Relaxed structures: MgLa3Ce3Sn

Biaxial strain was applied to MgLa3Ce3Sn in the (110) plane. Positive strain is tensile. The atoms and the rest of the lattice relaxed, so that the only stress is the imposed one.

MgLa3Ce3Sn (P-4m2), +1% biaxial strain in the (110) plane, spin-polarized, relaxed in PBEsol (VASP):
{"group": "C222", "cell": {"a": 6.842, "b": 6.949, "c": 9.682}, "sites": [["Ce", "2a", 0, 0, 0], ["Ce", "4k", 0.25, 0.25, 0.2463], ["La", "2d", 0, 0, 0.5], ["La", "4k", 0.25, 0.25, 0.7532], ["Mg", "2b", 0, 0.5, 0], ["Sn", "2c", 0, 0.5, 0.5]]}

MgLa3Ce3Sn (P-4m2), +2% biaxial strain in the (110) plane, spin-polarized, relaxed in PBEsol (VASP):
{"group": "C222", "cell": {"a": 6.807, "b": 7.017, "c": 9.778}, "sites": [["Ce", "2a", 0, 0, 0], ["Ce", "4k", 0.25, 0.25, 0.2469], ["La", "2d", 0, 0, 0.5], ["La", "4k", 0.25, 0.25, 0.7528], ["Mg", "2b", 0, 0.5, 0], ["Sn", "2c", 0, 0.5, 0.5]]}

MgLa3Ce3Sn (P-4m2), +3% biaxial strain in the (110) plane, spin-polarized, relaxed in PBEsol (VASP):
{"group": "C222", "cell": {"a": 6.777, "b": 7.086, "c": 9.874}, "sites": [["Ce", "2a", 0, 0, 0], ["Ce", "4k", 0.25, 0.25, 0.2474], ["La", "2d", 0, 0, 0.5], ["La", "4k", 0.25, 0.25, 0.7524], ["Mg", "2b", 0, 0.5, 0], ["Sn", "2c", 0, 0.5, 0.5]]}

MgLa3Ce3Sn (P-4m2), +3% biaxial strain in the (110) plane, other dimensions held, spin-polarized, relaxed in PBEsol (VASP):
{"group": "C222", "cell": {"a": 6.88, "b": 7.086, "c": 9.874}, "sites": [["Ce", "2a", 0, 0, 0], ["Ce", "4k", 0.25, 0.25, 0.2479], ["La", "2d", 0, 0, 0.5], ["La", "4k", 0.25, 0.25, 0.7521], ["Mg", "2b", 0, 0.5, 0], ["Sn", "2c", 0, 0.5, 0.5]]}
